Relaxed structures: TaMoN

In TaMoN, one N atom in 8 was replaced by C, O or F. All runs used one cell of 24 atoms, in which the atoms and the lattice relaxed.

C substituting for N in TaMoN (P4/nmm), 1 in 8, relaxed in PBE (Quantum ESPRESSO):
{"group": "I4mm", "cell": {"a": 6.197, "c": 15.638}, "sites": [["C", "2a", 0, 0, 0.4359], ["Mo", "2a", 0, 0, 0.296], ["Mo", "2a", 0, 0, 0.7985], ["Mo", "4b", 0, 0.5, 0.2977], ["Mo", "8c", 0.2492, 0.2492, 0.7024], ["N", "2a", 0, 0, 0.9381], ["N", "4b", 0, 0.5, 0.4377], ["N", "8c", 0.2489, 0.2489, 0.0629], ["Ta", "2a", 0, 0, 0.0822], ["Ta", "2a", 0, 0, 0.5794], ["Ta", "4b", 0, 0.5, 0.0832], ["Ta", "8c", 0.2469, 0.2469, 0.4178]]}

O substituting for N in TaMoN (P4/nmm), 1 in 8, relaxed in PBE (Quantum ESPRESSO):
{"group": "I4mm", "cell": {"a": 6.191, "c": 15.658}, "sites": [["Mo", "2a", 0, 0, 0.2996], ["Mo", "2a", 0, 0, 0.7975], ["Mo", "4b", 0, 0.5, 0.2988], ["Mo", "8c", 0.2487, 0.2487, 0.201], ["N", "2a", 0, 0, 0.9376], ["N", "4b", 0, 0.5, 0.4373], ["N", "8c", 0.2487, 0.2487, 0.5617], ["O", "2a", 0, 0, 0.4406], ["Ta", "2a", 0, 0, 0.0832], ["Ta", "2a", 0, 0, 0.5871], ["Ta", "4b", 0, 0.5, 0.0816], ["Ta", "8c", 0.2426, 0.2426, 0.9171]]}

F substituting for N in TaMoN (P4/nmm), 1 in 8, relaxed in PBE (Quantum ESPRESSO):
{"group": "I4mm", "cell": {"a": 6.2, "c": 15.873}, "sites": [["F", "2a", 0, 0, 0.4646], ["Mo", "2a", 0, 0, 0.2897], ["Mo", "2a", 0, 0, 0.7965], ["Mo", "4b", 0, 0.5, 0.2976], ["Mo", "8c", 0.2484, 0.2484, 0.2004], ["N", "2a", 0, 0, 0.9374], ["N", "4b", 0, 0.5, 0.4359], ["N", "8c", 0.2485, 0.2485, 0.5611], ["Ta", "2a", 0, 0, 0.0825], ["Ta", "2a", 0, 0, 0.5966], ["Ta", "4b", 0, 0.5, 0.0802], ["Ta", "8c", 0.2398, 0.2398, 0.9148]]}
